La8In6AlTl (Fmm2)

La8In6AlTl was derived from La4Ga3Al (Pmm2) by replacing 50% of the Al by Tl in an ordered pattern, then replacing Ga by In.

How was it computed?
Structure relaxed by PBEsol in the program VASP. Also run on that structure: r2SCAN (VASP). Relaxed separately: the machine-learned potential PET-MAD-S 1.6.

Computing times, on virtual CPUs of a shared Intel Xeon server
Method | k-points | One run
PBEsol (VASP) | 5×5×5 | 4.7 min on 16 CPUs
r2SCAN (VASP) | 5×5×5 | 21 min on 16 CPUs
TM (VASP) | 5×5×5 | 38 min on 16 CPUs
PET-MAD-S 1.6 | n/a | under 1 s on 1 CPU
One run is the wall time to compute the 16-atom cell from scratch, at fixed geometry with those k-points, plus any analysis of its bands, orbitals and charges, which differs between methods.

The density of states is a broadened average over interpolated bands, and can be 20% or more from the value at the Fermi level itself.

Where are the atoms?
{"space_group": "Fmm2 (No. 42)", "abc_angstrom": [8.981, 9.398, 23.716], "angles": [90, 90, 90], "sites": [["Tl", "4a", 0, 0, 0.5312], ["Al", "4a", 0, 0, 0.0371], ["In", "8b", 0.25, 0.25, 0.3609], ["In", "8d", 0.2427, 0, 0.1095], ["In", "8c", 0, 0.251, 0.2837], ["La", "8b", 0.25, 0.25, 0.0027], ["La", "8d", 0.2493, 0, 0.2516], ["La", "8c", 0, 0.2544, 0.1414], ["La", "4a", 0, 0, 0.8955], ["La", "4a", 0, 0, 0.3921]]}

What is known of its stability?
At 0 K, PET-MAD-S 1.6 finds no imaginary vibration in a supercell of 64 atoms.

What does the calculation predict?
Property | PBEsol | PET-MAD-S 1.6 | r2SCAN
Formation energy (eV/atom) | −0.440 | −0.625 | n/a
Volume per atom (Å³) | 31.28 | 31.45 | n/a
Bulk modulus (GPa) | n/a | 54 | n/a
Density of states within 0.4 eV of E_F (states/eV per atom) | 1.25 | n/a | 0.99

It has no band gap in PBEsol.